Relaxed structures: Ga2NP

Biaxial strain was applied to Ga2NP in the (10-10) plane. Positive strain is tensile. The atoms and the rest of the lattice relaxed, so that the only stress is the imposed one.

Ga2NP (P3m1), -1.2% biaxial strain in the (10-10) plane, relaxed in PBEsol:
{"group": "Cm", "cell": {"a": 6.128, "b": 3.461, "c": 5.772, "beta": 90.11}, "sites": [["Ga", "2a", 0.0015, 0, 0.4658], ["Ga", "2a", 0.1674, 0.5, 0.0387], ["N", "2a", 0.1681, 0.5, 0.3756], ["P", "2a", 0.4964, 0.5, 0.8699]]}

Ga2NP (P3m1), -1.2% biaxial strain in the (10-10) plane, relaxed in r2SCAN:
{"group": "Cm", "cell": {"a": 6.141, "b": 3.471, "c": 5.767, "beta": 90.09}, "sites": [["Ga", "2a", 0.0016, 0, 0.4667], ["Ga", "2a", 0.1673, 0.5, 0.0376], ["N", "2a", 0.1678, 0.5, 0.3748], ["P", "2a", 0.4967, 0.5, 0.8709]]}

Ga2NP (P3m1), +1.2% biaxial strain in the (10-10) plane, relaxed in PBEsol:
{"group": "Cm", "cell": {"a": 6.013, "b": 3.545, "c": 5.912, "beta": 90.06}, "sites": [["Ga", "2a", 0.1658, 0.5, 0.9596], ["Ga", "2a", 0.4988, 0.5, 0.5331], ["N", "2a", 0.1655, 0.5, 0.627], ["P", "2a", 0.0032, 0, 0.1304]]}

Ga2NP (P3m1), +1.2% biaxial strain in the (10-10) plane, relaxed in r2SCAN:
{"group": "Cm", "cell": {"a": 6.037, "b": 3.556, "c": 5.907, "beta": 90.04}, "sites": [["Ga", "2a", 0.0013, 0, 0.4682], ["Ga", "2a", 0.334, 0, 0.0387], ["N", "2a", 0.3343, 0, 0.3722], ["P", "2a", 0.4971, 0.5, 0.8709]]}

Ga2NP (P3m1), +2.4% biaxial strain in the (10-10) plane, relaxed in PBEsol:
{"group": "Cm", "cell": {"a": 5.964, "b": 3.587, "c": 5.982, "beta": 90.08}, "sites": [["Ga", "2a", 0.0021, 0, 0.4671], ["Ga", "2a", 0.3351, 0, 0.0413], ["N", "2a", 0.3356, 0, 0.3719], ["P", "2a", 0.4939, 0.5, 0.8698]]}

Ga2NP (P3m1), +2.4% biaxial strain in the (10-10) plane, relaxed in r2SCAN:
{"group": "Cm", "cell": {"a": 5.996, "b": 3.598, "c": 5.977, "beta": 90.05}, "sites": [["Ga", "2a", 0.0024, 0, 0.4685], ["Ga", "2a", 0.3346, 0, 0.0393], ["N", "2a", 0.335, 0, 0.371], ["P", "2a", 0.4946, 0.5, 0.8712]]}

Ga2NP (P3m1), +2.4% biaxial strain in the (10-10) plane, other dimensions held, relaxed in PBEsol:
{"group": "Cm", "cell": {"a": 6.068, "b": 3.587, "c": 5.982, "beta": 90.0}, "sites": [["Ga", "2a", 0.0015, 0, 0.467], ["Ga", "2a", 0.3343, 0, 0.0403], ["N", "2a", 0.3343, 0, 0.3717], ["P", "2a", 0.4966, 0.5, 0.871]]}

Ga2NP (P3m1), +2.4% biaxial strain in the (10-10) plane, other dimensions held, relaxed in r2SCAN:
{"group": "Cm", "cell": {"a": 6.086, "b": 3.598, "c": 5.977, "beta": 90.0}, "sites": [["Ga", "2a", 0.0018, 0, 0.4684], ["Ga", "2a", 0.334, 0, 0.0386], ["N", "2a", 0.3341, 0, 0.3709], ["P", "2a", 0.4967, 0.5, 0.8722]]}
